Trigonal Li4RhAg3 from first principles

Li4RhAg3 was modelled from Ca4RhAg3 (R-3m) by replacing Ca by Li.

How was it computed?
We optimised the atoms and lattice with plane-wave r2SCAN in our DFT code, keeping the symmetry. For comparison we relaxed it with the hybrid HSE06 (our DFT code), PBEsol (our DFT code) and the machine-learned potential PET-MAD-S 1.6.

Computing times, on virtual CPUs of a shared AMD EPYC server
Method | k-points | One run
r2SCAN (our DFT code) | 11×11×11 | 75 s on 1 CPU
PBEsol (our DFT code) | 11×11×11 | 49 s on 1 CPU
LAK (VASP) | 11×11×11 | not given
mBEEF (VASP) | 11×11×11 | not given
HSE06 (our DFT code) | 9×9×9 | 40 s on 12 CPUs
PET-MAD-S 1.6 | n/a | under 1 s on 1 CPU
One run is the wall time to compute the 8-atom cell from scratch, at fixed geometry with those k-points, plus any analysis of its bands, orbitals and charges, which differs between methods.

HSE06 tends to make a metal's bands too wide and its moments too large, so a GGA is often nearer to measurement. The density of states is a broadened average over interpolated bands, and can be 20% or more from the value at the Fermi level itself.

Where are the atoms?
The crystal is trigonal (R-3m). Its primitive cell in extended XYZ format, in Å:
8
Lattice="-4.3223 0 0 2.1612 -3.7433 0 2.1612 1.2478 7.0303" pbc="T T T"
Li 0 0 2.547
Li 0 -2.496 4.483
Li -2.161 -1.248 0.822
Li 2.161 -1.248 6.208
Rh 0 0 0
Ag 2.161 -1.248 3.515
Ag 0 0 5.313
Ag 0 -2.496 1.718

What does the calculation predict?
Property | r2SCAN | HSE06 | PBEsol | PET-MAD-S 1.6
Formation energy (eV/atom) | −0.111 | −0.156 | −0.115 | −0.136
Volume per atom (Å³) | 14.22 | 14.53 | 13.84 | 14.31
Bulk modulus (GPa) | 60 | 54 | 64 | 56
Density of states at E_F (states/eV per atom) | 0.27 | 0.23 | 0.28 | n/a
Shear modulus (GPa) | 16 | 18 | 19 | 17
Debye temperature from elasticity (K) | 215 | 231 | 232 | 224
Highest phonon at Γ (cm⁻¹) | n/a | n/a | 439 | 429

It has no band gap in r2SCAN, and the states at the Fermi level are mainly Rh d, Li s and Ag s. It has none in HSE06 either.

What is known of its stability?
At 0 K, PBEsol finds no imaginary vibration at the zone centre.